Relaxed structures: PbAs2O6

In PbAs2O6, one As atom in 6 was replaced by Ti, Ge or Sn. All runs used one cell of 27 atoms, in which the atoms and the lattice relaxed.

PbAs2O6 (P-31m), relaxed in r2SCAN (VASP):
{"group": "P-31m", "cell": {"a": 4.895, "c": 5.523}, "sites": [["As", "2d", "1/3", "2/3", 0.5], ["O", "6k", 0, 0.384, 0.3123], ["Pb", "1a", 0, 0, 0]]}

Ti substituting for As in PbAs2O6 (P-31m), 1 in 6, relaxed in r2SCAN (VASP):
{"group": "R32", "cell": {"a": 8.596, "c": 15.884}, "sites": [["As", "6c", 0, 0, 0.3341], ["As", "9d", 0, 0.3373, 0], ["O", "18f", 0.0718, 0.2011, 0.7312], ["O", "18f", 0.0731, 0.2168, 0.0676], ["O", "18f", 0.0865, 0.2062, 0.3973], ["Pb", "9e", 0, 0.6634, 0.5], ["Ti", "3a", 0, 0, 0]]}

Ti substituting for As in PbAs2O6 (P-31m), 1 in 6, relaxed in PBEsol (VASP):
{"group": "R32", "cell": {"a": 8.633, "c": 15.774}, "sites": [["As", "6c", 0, 0, 0.334], ["As", "9d", 0, 0.3363, 0], ["O", "18f", 0.0727, 0.2017, 0.7325], ["O", "18f", 0.0732, 0.215, 0.0684], ["O", "18f", 0.0857, 0.2063, 0.3984], ["Pb", "9e", 0, 0.664, 0.5], ["Ti", "3a", 0, 0, 0]]}

Ge substituting for As in PbAs2O6 (P-31m), 1 in 6, relaxed in r2SCAN (VASP):
{"group": "R32", "cell": {"a": 8.535, "c": 15.967}, "sites": [["As", "6c", 0, 0, 0.333], ["As", "9d", 0, 0.3324, 0], ["Ge", "3a", 0, 0, 0], ["O", "18f", 0.0745, 0.2033, 0.7319], ["O", "18f", 0.0777, 0.2117, 0.0657], ["O", "18f", 0.0813, 0.2056, 0.3968], ["Pb", "9e", 0, 0.6652, 0.5]]}

Ge substituting for As in PbAs2O6 (P-31m), 1 in 6, relaxed in PBEsol (VASP):
{"group": "R32", "cell": {"a": 8.58, "c": 15.857}, "sites": [["As", "6c", 0, 0, 0.3329], ["As", "9d", 0, 0.332, 0], ["Ge", "3a", 0, 0, 0], ["O", "18f", 0.0747, 0.2035, 0.7332], ["O", "18f", 0.0778, 0.2109, 0.0667], ["O", "18f", 0.0809, 0.2056, 0.398], ["Pb", "9e", 0, 0.6655, 0.5]]}

Sn substituting for As in PbAs2O6 (P-31m), 1 in 6, relaxed in r2SCAN (VASP):
{"group": "R32", "cell": {"a": 8.675, "c": 15.855}, "sites": [["As", "6c", 0, 0, 0.3327], ["As", "9d", 0, 0.3429, 0], ["O", "18f", 0.0666, 0.1987, 0.7326], ["O", "18f", 0.0781, 0.2285, 0.0688], ["O", "18f", 0.0901, 0.2051, 0.3963], ["Pb", "9e", 0, 0.665, 0.5], ["Sn", "3a", 0, 0, 0]]}

Sn substituting for As in PbAs2O6 (P-31m), 1 in 6, relaxed in PBEsol (VASP):
{"group": "R32", "cell": {"a": 8.716, "c": 15.744}, "sites": [["As", "6c", 0, 0, 0.3326], ["As", "9d", 0, 0.3423, 0], ["O", "18f", 0.0672, 0.1991, 0.7339], ["O", "18f", 0.0784, 0.2276, 0.0699], ["O", "18f", 0.0897, 0.2052, 0.3973], ["Pb", "9e", 0, 0.665, 0.5], ["Sn", "3a", 0, 0, 0]]}
